Trigonal Sn2CdSeTe2 from first principles

Sn2CdSeTe2 was modelled from Sn2GeSeTe2 (P3m1; itself made from Sn2GeTe3 by substitution) by replacing Ge by Cd.

Structure relaxed by PBE in our DFT code. Relaxed separately: the machine-learned potential PET-OMat-S and AM05 (VASP).

Computing times, on virtual CPUs of a shared Intel Xeon (Granite Rapids) server
Method | k-points | One run
PBE (our DFT code) | 10×10×4 | 1.9 min on 1 CPU
AM05 (VASP) | 10×10×4 | not given
rSCAN (VASP) | 10×10×4 | not given
PET-OMat-S | n/a | under 1 s on 1 CPU
One run is the wall time to compute the 6-atom cell from scratch, at fixed geometry with those k-points, plus any analysis of its bands, orbitals and charges, which differs between methods.

The density of states is a broadened average over interpolated bands, and can be 20% or more from the value at the Fermi level itself. The orbitals' densities at the program's own Fermi level add up to more than the PBE density of states. Two such values in three are over 10% too low, and some by half.

data_Sn2CdSeTe2
_symmetry_space_group_name_H-M 'P3m1'
_symmetry_Int_Tables_number 156
_cell_length_a 4.397
_cell_length_b 4.397
_cell_length_c 10.661
_cell_angle_alpha 90
_cell_angle_beta 90
_cell_angle_gamma 120
loop_
_atom_site_label
_atom_site_fract_x
_atom_site_fract_y
_atom_site_fract_z
Cd1 0 0 0.518
Se1 0.6667 0.3333 0.6517
Sn1 0.3333 0.6667 0.8162
Sn2 0.6667 0.3333 0.174
Te1 0.3333 0.6667 0.3493
Te2 0 0 0.9908

Property | Method and value
Formation energy (eV/atom) | PBE gives −0.328, PET-OMat-S gives −0.339
Volume per atom (Å³) | PBE gives 29.75, PET-OMat-S gives 30.09, AM05 gives 28.23
Bulk modulus (GPa) | PBE gives 42
Density of states at E_F (states/eV per atom) | PBE gives 0.05, AM05 gives 0.07
Shear modulus (GPa) | PBE gives 16
Debye temperature from elasticity (K) | PBE gives 172
Highest phonon at Γ (cm⁻¹) | PBE gives 133, PET-OMat-S gives 144

It has no band gap in PBE.

At 0 K, PBE finds no imaginary vibration at the zone centre, though PET-OMat-S finds almost no stiffness against one strain.